Relaxed structures: TaN

A uniaxial stress strained TaN along [1-100]. Positive strain is tensile. The atoms and the rest of the lattice relaxed, so that the only stress is the imposed one.

TaN (P-62m), +1% uniaxial strain along [1-100], relaxed in r2SCAN (VASP):
{"group": "Amm2", "cell": {"a": 2.909, "b": 9.114, "c": 5.191}, "sites": [["N", "2a", 0, 0, 0.3923], ["N", "4d", 0, 0.1959, 0.8046], ["Ta", "2a", 0, 0, 0.9991], ["Ta", "4e", 0.5, 0.1664, 0.4997]]}

TaN (P-62m), +1% uniaxial strain along [1-100], relaxed in PBEsol (VASP):
{"group": "Amm2", "cell": {"a": 2.894, "b": 9.069, "c": 5.165}, "sites": [["N", "2a", 0, 0, 0.3935], ["N", "4d", 0, 0.1965, 0.8041], ["Ta", "2a", 0, 0, 0.999], ["Ta", "4e", 0.5, 0.1664, 0.4997]]}

TaN (P-62m), +2% uniaxial strain along [1-100], relaxed in r2SCAN (VASP):
{"group": "Amm2", "cell": {"a": 2.905, "b": 9.204, "c": 5.173}, "sites": [["N", "2a", 0, 0, 0.3925], ["N", "4d", 0, 0.1956, 0.8053], ["Ta", "2a", 0, 0, 0.9981], ["Ta", "4e", 0.5, 0.1662, 0.4994]]}

TaN (P-62m), +2% uniaxial strain along [1-100], relaxed in PBEsol (VASP):
{"group": "Amm2", "cell": {"a": 2.89, "b": 9.158, "c": 5.147}, "sites": [["N", "2a", 0, 0, 0.3937], ["N", "4d", 0, 0.1962, 0.8048], ["Ta", "2a", 0, 0, 0.998], ["Ta", "4e", 0.5, 0.1661, 0.4993]]}

TaN (P-62m), +3% uniaxial strain along [1-100], relaxed in r2SCAN (VASP):
{"group": "Amm2", "cell": {"a": 2.901, "b": 9.294, "c": 5.155}, "sites": [["N", "2a", 0, 0, 0.3927], ["N", "4d", 0, 0.1954, 0.8059], ["Ta", "2a", 0, 0, 0.9973], ["Ta", "4e", 0.5, 0.166, 0.4991]]}

TaN (P-62m), +3% uniaxial strain along [1-100], relaxed in PBEsol (VASP):
{"group": "Amm2", "cell": {"a": 2.886, "b": 9.248, "c": 5.128}, "sites": [["N", "2a", 0, 0, 0.3939], ["N", "4d", 0, 0.196, 0.8055], ["Ta", "2a", 0, 0, 0.9971], ["Ta", "4e", 0.5, 0.1659, 0.499]]}

TaN (P-62m), +3% uniaxial strain along [1-100], other dimensions held, relaxed in r2SCAN (VASP):
{"group": "Amm2", "cell": {"a": 2.913, "b": 9.294, "c": 5.21}, "sites": [["N", "2a", 0, 0, 0.3915], ["N", "4d", 0, 0.1951, 0.8058], ["Ta", "2a", 0, 0, 0.998], ["Ta", "4e", 0.5, 0.1662, 0.4994]]}

TaN (P-62m), +3% uniaxial strain along [1-100], other dimensions held, relaxed in PBEsol (VASP):
{"group": "Amm2", "cell": {"a": 2.898, "b": 9.248, "c": 5.184}, "sites": [["N", "2a", 0, 0, 0.3926], ["N", "4d", 0, 0.1957, 0.8054], ["Ta", "2a", 0, 0, 0.9979], ["Ta", "4e", 0.5, 0.1661, 0.4994]]}
